Cubic Au4Mg3In5 from first principles

Au4Mg3In5 was derived from PtIn2 (Fm-3m) by replacing 37.5% of the In by Mg in an ordered pattern, then replacing Pt by Au.

We optimised the atoms and lattice with plane-wave r2SCAN in our DFT code, keeping the symmetry. For comparison we relaxed it with the hybrid HSE06 (our DFT code), PBEsol (our DFT code) and the machine-learned potential PET-OMat-S.

Computing times, on virtual CPUs of a shared AMD EPYC server
Method | k-points | One run
r2SCAN (our DFT code) | 6×6×6 | 82 s on 1 CPU
r2SCAN (VASP) | 6×6×6 | not given
PBEsol (our DFT code) | 6×6×6 | 47 s on 1 CPU
OFR2 (VASP) | 6×6×6 | not given
r2SCAN+rVV10 (our DFT code) | 6×6×6 | 38 s on 1 CPU
HSE06 (our DFT code) | 6×6×6 | 64 s on 12 CPUs
HISS (our DFT code) | 6×6×6 | 68 s on 12 CPUs
PET-OMat-S | n/a | under 1 s on 1 CPU
One run is the wall time to compute the 12-atom cell from scratch, at fixed geometry with those k-points, plus any analysis of its bands, orbitals and charges, which differs between methods.

HSE06 tends to make a metal's bands too wide and its moments too large, so a GGA is often nearer to measurement. The density of states is a broadened average over interpolated bands, and can be 20% or more from the value at the Fermi level itself.

Formation energy (eV/atom): r2SCAN gives −0.429, HSE06 gives −0.382, PBEsol gives −0.370, PET-OMat-S gives −0.374
Volume per atom (Å³): r2SCAN gives 22.64, HSE06 gives 22.85, PBEsol gives 22.34, PET-OMat-S gives 23.52
Bulk modulus (GPa): HSE06 gives 70, PBEsol gives 74, PET-OMat-S gives 62
Density of states within 0.4 eV of E_F (states/eV per atom): r2SCAN gives 0.36, HSE06 gives 0.33, PBEsol gives 0.37
Shear modulus (GPa): PBEsol gives 26, PET-OMat-S gives 5
Debye temperature from elasticity (K): PBEsol gives 202, PET-OMat-S gives 95

It has no band gap in r2SCAN. It has none in HSE06 or HISS either.

At 0 K, r2SCAN finds no imaginary vibration at the zone centre.

The crystal is cubic (P-43m). Its primitive cell in fractional coordinates:
a, b, c = 6.476, 6.476, 6.476 Å; α, β, γ = 90°, 90°, 90°
In 0.75 0.75 0.75
In 0.75 0.25 0.25
In 0.25 0.75 0.25
In 0.25 0.25 0.75
In 0.75 0.25 0.75
Mg 0.25 0.25 0.25
Mg 0.25 0.75 0.75
Mg 0.75 0.75 0.25
Au 0.0023 0.9977 0.0023
Au 0.0023 0.5023 0.4977
Au 0.4977 0.9977 0.4977
Au 0.4977 0.5023 0.0023